Crystal record: Hg2Cd4S2Te3Se (Cm)

Hg2Cd4S2Te3Se was built from HgZn2SSe2 (P3m1; itself made from ZnSe by substitution) by replacing 75% of the Se by Te in an ordered pattern, then replacing Zn by Cd.

Method
We optimised the atoms and lattice with plane-wave r2SCAN in VASP, keeping the symmetry. We then ran the hybrid HSE06 (VASP) on the result. For comparison we relaxed it with PBEsol (VASP) and the machine-learned potential PET-OMat-S+D3(BJ).

Computing times, on virtual CPUs of a shared Intel Xeon server
Method | k-points | One run
r2SCAN (VASP) | 6×4×6 | not given
r2SCAN (GPAW) | 6×4×6 | 12 min on 8 CPUs
PBEsol (VASP) | 6×4×6 | not given
LMBJ (VASP) | 6×4×6 | not given
HSE06 (VASP) | 4×2×4 | not given
PET-OMat-S+D3(BJ) | n/a | under 1 s on 1 CPU
One run is the wall time to compute the 12-atom cell from scratch, at fixed geometry with those k-points, plus any analysis of its bands, orbitals and charges, which differs between methods.

Spin-orbit coupling is left out of the properties listed below, though the crystal holds Hg and Te. The formation energy's elemental references include the S8 molecule.

Properties
Property | r2SCAN | HSE06 | PBEsol | PET-OMat-S+D3(BJ)
Band gap (eV) | 0.00 | 0.43 | 0.00 | n/a
Formation energy (eV/atom) | −0.488 | n/a | −0.354 | −0.352
Volume per atom (Å³) | 30.90 | n/a | 30.08 | 30.56
Bulk modulus (GPa) | n/a | n/a | n/a | 45

It has no band gap in r2SCAN. LMBJ in the program VASP disagrees on the band gap, giving 0.69 eV.

Stability
At 0 K, PET-OMat-S+D3(BJ) finds no imaginary vibration in a supercell of 24 atoms.

Structure
The crystal is monoclinic (Cm). Its primitive cell in fractional coordinates:
a, b, c = 4.442, 7.682, 11.734 Å; α, β, γ = 109.04°, 100.91°, 90°
S 0.4612 0.1261 0.9224
S 0.9619 0.6315 0.9239
Cd 0.9951 0.997 0.9901
Cd 0.4892 0.4885 0.9784
Cd 0.3436 0.0103 0.6872
Cd 0.8454 0.5137 0.6907
Te 0.7936 0.1299 0.5871
Te 0.2944 0.6263 0.5888
Te 0.6188 0.6185 0.2376
Se 0.1186 0.1169 0.2372
Hg 0.6634 0.0061 0.3267
Hg 0.165 0.4853 0.3299